AgTi5 (P-6m2)

AgTi5 was modelled from MgTi5 (P-6m2) by replacing Mg by Ag.

Method
The geometry is from r2SCAN (our DFT code, 500 eV cutoff) under symmetry constraints. Values from PBEsol (our DFT code) follow a separate relaxation.

Computing times, on virtual CPUs of a shared AMD EPYC server
Method | k-points | One run
r2SCAN (our DFT code) | 13×13×3 | 38 s on 1 CPU
PBEsol (our DFT code) | 13×13×3 | 24 s on 1 CPU
r2SCAN+SOC (our DFT code) | 13×13×3 | 69 s on 1 CPU
r2SCAN-L (VASP) | 13×13×3 | not given
HSE06 (our DFT code) | 11×11×3 | 48 s on 4 CPUs
HSEsol (our DFT code) | 11×11×3 | 45 s on 4 CPUs
One run is the wall time to compute the 6-atom cell from scratch, at fixed geometry with those k-points, plus any analysis of its bands, orbitals and charges, which differs between methods.

The plasma energy is the unscreened one, from the bands' slopes on the Fermi surface, which was sampled on a fine grid of its own, and not on the k-mesh. It is not the plasmon's energy, which is shifted by transitions between bands. Among metals that have been measured, Drude fits to optical data mostly come within 10% of such values for simple and noble metals. They are up to about 40% lower for transition metals and their compounds, and lower still for strongly correlated ones. The mean over directions is a root mean square, and can be far from the value in any one direction: here the values in the basal plane and along c differ by a factor of up to 2.4. The product ρλ of resistivity and mean free path follows from the Fermi surface alone, which was sampled on a fine grid of its own, and not on the k-mesh. It assumes one mean free path λ for all electrons, and gives neither ρ nor λ by itself. The smaller it is, the less resistivity a thin film's or wire's surfaces add. As a guide to real films it is rough: among metals that have been measured, fits to resistivity against thickness match it for some, and are larger for most, at times tenfold. The mean over directions is a harmonic one, and can be far from the value in any one direction: here the values in the basal plane and along c differ by a factor of up to 4.9.

Structure
data_AgTi5
_symmetry_space_group_name_H-M 'P-6m2'
_symmetry_Int_Tables_number 187
_cell_length_a 2.923
_cell_length_b 2.923
_cell_length_c 14.007
_cell_angle_alpha 90
_cell_angle_beta 90
_cell_angle_gamma 120
loop_
_atom_site_label
_atom_site_fract_x
_atom_site_fract_y
_atom_site_fract_z
Ag1 0.6667 0.3333 0
Ti1 0 0 0.5
Ti2 0.6667 0.3333 0.3311
Ti3 0 0 0.1725

Stability
At 0 K, PBEsol finds almost no stiffness against one strain. In r2SCAN it is unstable against its elements.

Properties
Formation energy (eV/atom): r2SCAN gives 0.052, PBEsol gives 0.030
Volume per atom (Å³): r2SCAN gives 17.27, PBEsol gives 16.68
Drude plasma energy (mean over directions), in eV: r2SCAN gives 2.76, PBEsol gives 2.82
Resistivity times mean free path, ρλ (mean over directions), in 10⁻¹⁶ Ω m²: r2SCAN gives 15.9, PBEsol gives 15.3

It has no band gap in r2SCAN, and the states at the Fermi level are mainly Ti d. It has none in HSE06 or HSEsol either.